Crystal record: CuAg2AuSn2 (P-3m1)

CuAg2AuSn2 was derived from CuPd2AuSn2 (P-3m1; itself made from Pd3AuSn2 by substitution) by replacing Pd by Ag.

Method
We optimised the atoms and lattice with plane-wave PBE, keeping the symmetry. For comparison we relaxed it with the machine-learned potential PET-OMat-S.

Computing times, on virtual CPUs of a shared Intel Xeon (Granite Rapids) server
Method | k-points | One run
PBE | 10×10×7 | 80 s on 1 CPU
r2SCAN | 10×10×7 | 1.7 min on 1 CPU
PET-OMat-S | n/a | under 1 s on 1 CPU
One run is the wall time to compute the 6-atom cell from scratch, at fixed geometry with those k-points, plus any analysis of its bands, orbitals and charges, which differs between methods.

A machine-learned potential finds that this structure, once disturbed, distorts and gains at least 74 meV per atom. The density of states is a broadened average over interpolated bands, and can be 20% or more from the value at the Fermi level itself.

Structure
The crystal is trigonal (P-3m1). Its primitive cell in POSCAR format:
CuAg2AuSn2
1.0
4.7709 0 0
-2.3855 4.1318 0
0 0 5.9888
Cu Ag Sn Au
1 2 2 1
Direct
0 0 0
0.3333 0.6667 0.6497
0.6667 0.3333 0.3503
0.3333 0.6667 0.1633
0.6667 0.3333 0.8367
0 0 0.5

Properties
Property | PBE | PET-OMat-S
Formation energy (eV/atom) | 0.090 | 0.077
Volume per atom (Å³) | 19.68 | 19.59
Density of states at E_F (states/eV per atom) | 0.35 | n/a

It has no band gap in PBE.

Stability
At 0 K, PET-OMat-S finds it unstable against strain. In PBE it is unstable against its elements.